Relaxed structures: Tl2NbBr6

In Tl2NbBr6, every Tl atom was replaced by Rb, In or Cs. Each began in the structure of Tl2NbBr6, and the atoms and the lattice relaxed within its symmetry.

Tl2NbBr6 (C2/m), relaxed in PBEsol (VASP):
{"group": "C2/m", "cell": {"a": 12.404, "b": 7.236, "c": 7.461, "beta": 126.22}, "sites": [["Br", "4i", 0.2489, 0, 0.3122], ["Br", "8j", 0.0356, 0.248, 0.7964], ["Nb", "2a", 0, 0, 0], ["Tl", "4i", 0.2477, 0, 0.7528]]}

Rb2NbBr6 (started in C2/m), relaxed in PBEsol (VASP):
{"group": "Fm-3m", "cell": {"a": 10.436}, "sites": [["Br", "24e", 0, 0, 0.245], ["Nb", "4a", 0, 0, 0], ["Rb", "8c", 0.25, 0.25, 0.25]]}

In2NbBr6 (C2/m), unstable to distortion according to a learned potential, relaxed in PBEsol (VASP):
{"group": "C2/m", "cell": {"a": 12.344, "b": 7.196, "c": 7.488, "beta": 126.54}, "sites": [["Br", "4i", 0.2482, 0, 0.3254], ["Br", "8j", 0.0441, 0.2485, 0.807], ["In", "4i", 0.2435, 0, 0.7564], ["Nb", "2a", 0, 0, 0]]}

Cs2NbBr6 (C2/m), relaxed in r2SCAN (VASP):
{"group": "C2/m", "cell": {"a": 13.288, "b": 7.67, "c": 7.673, "beta": 125.26}, "sites": [["Br", "4i", 0.2379, 0, 0.2379], ["Br", "8j", 0, 0.238, 0.7621], ["Cs", "4i", 0.2499, 0.5, 0.2499], ["Nb", "2a", 0, 0, 0]]}

Cs2NbBr6 (started in C2/m), relaxed in PBEsol (VASP):
{"group": "Fm-3m", "cell": {"a": 10.638}, "sites": [["Br", "24e", 0, 0, 0.2408], ["Cs", "8c", 0.25, 0.25, 0.25], ["Nb", "4a", 0, 0, 0]]}

Cs2NbBr6 (C2/m), held on the lattice of Tl2NbBr6, relaxed in r2SCAN (VASP):
{"group": "C2/m", "cell": {"a": 12.672, "b": 7.394, "c": 7.573, "beta": 126.13}, "sites": [["Br", "4i", 0.2499, 0, 0.2493], ["Br", "8j", 0.0009, 0.2451, 0.7602], ["Cs", "4i", 0.2475, 0, 0.7461], ["Nb", "2a", 0, 0, 0]]}

Cs2NbBr6 (C2/m), held on the lattice of Tl2NbBr6, relaxed in PBEsol (VASP):
{"group": "C2/m", "cell": {"a": 12.405, "b": 7.237, "c": 7.463, "beta": 126.24}, "sites": [["Br", "4i", 0.2464, 0.5, 0.7474], ["Br", "8j", 0.001, 0.2484, 0.7585], ["Cs", "4i", 0.2468, 0, 0.745], ["Nb", "2a", 0, 0, 0]]}
